Relaxed structures: SrZnO2

In SrZnO2, every Zn atom was replaced by Be, Mg or Hg. Each began in the structure of SrZnO2, and the atoms and the lattice relaxed within its symmetry.

SrZnO2 (Pnma), relaxed in PBE (our DFT code):
{"group": "Pnma", "cell": {"a": 5.904, "b": 3.366, "c": 11.43}, "sites": [["O", "4c", 0.0536, 0.75, 0.7404], ["O", "4c", 0.2354, 0.25, 0.9598], ["Sr", "4c", 0.1855, 0.75, 0.1323], ["Zn", "4c", 0.2015, 0.25, 0.3703]]}

SrZnO2 (Pnma), relaxed in PBEsol (SIESTA) (doubtful: this method may have relaxed the cell to another structure than the given one):
{"group": "Pnma", "cell": {"a": 5.69, "b": 3.363, "c": 10.927}, "sites": [["O", "4c", 0.127, 0.75, 0.7463], ["O", "4c", 0.2177, 0.75, 0.4765], ["Sr", "4c", 0.1139, 0.75, 0.1423], ["Zn", "4c", 0.1001, 0.25, 0.3923]]}

SrBeO2 (Cmcm), unstable to distortion according to a learned potential, relaxed in PBE (our DFT code):
{"group": "Cmcm", "cell": {"a": 3.159, "b": 10.943, "c": 5.281}, "sites": [["Be", "4c", 0, 0.4149, 0.25], ["O", "4b", 0, 0.5, 0], ["O", "4c", 0, 0.1726, 0.75], ["Sr", "4c", 0, 0.1395, 0.25]]}

SrMgO2 (Pnma), relaxed in r2SCAN (our DFT code):
{"group": "Pnma", "cell": {"a": 5.829, "b": 3.35, "c": 11.313}, "sites": [["Mg", "4c", 0.1848, 0.25, 0.3685], ["O", "4c", 0.0712, 0.75, 0.7435], ["O", "4c", 0.2498, 0.25, 0.9585], ["Sr", "4c", 0.1721, 0.75, 0.1309]]}

SrMgO2 (Pnma), relaxed in PBEsol (SIESTA) (doubtful: this method may have relaxed the cell to another structure than the given one):
{"group": "Pnma", "cell": {"a": 5.699, "b": 3.398, "c": 10.9}, "sites": [["Mg", "4c", 0.0882, 0.25, 0.3917], ["O", "4c", 0.1489, 0.75, 0.7511], ["O", "4c", 0.2085, 0.75, 0.4796], ["Sr", "4c", 0.0976, 0.75, 0.1409]]}

SrHgO2 (Pnma), unstable to distortion according to a learned potential, relaxed in r2SCAN (our DFT code):
{"group": "Pnma", "cell": {"a": 6.218, "b": 3.427, "c": 11.877}, "sites": [["Hg", "4c", 0.117, 0.25, 0.3976], ["O", "4c", 0.1083, 0.75, 0.738], ["O", "4c", 0.2137, 0.25, 0.9889], ["Sr", "4c", 0.1158, 0.75, 0.1451]]}

SrHgO2 (Pnma), unstable to distortion according to a learned potential, relaxed in PBE (our DFT code):
{"group": "Pnma", "cell": {"a": 6.295, "b": 3.471, "c": 11.999}, "sites": [["Hg", "4c", 0.1191, 0.25, 0.3985], ["O", "4c", 0.1038, 0.75, 0.7375], ["O", "4c", 0.2105, 0.25, 0.9888], ["Sr", "4c", 0.1167, 0.75, 0.1457]]}
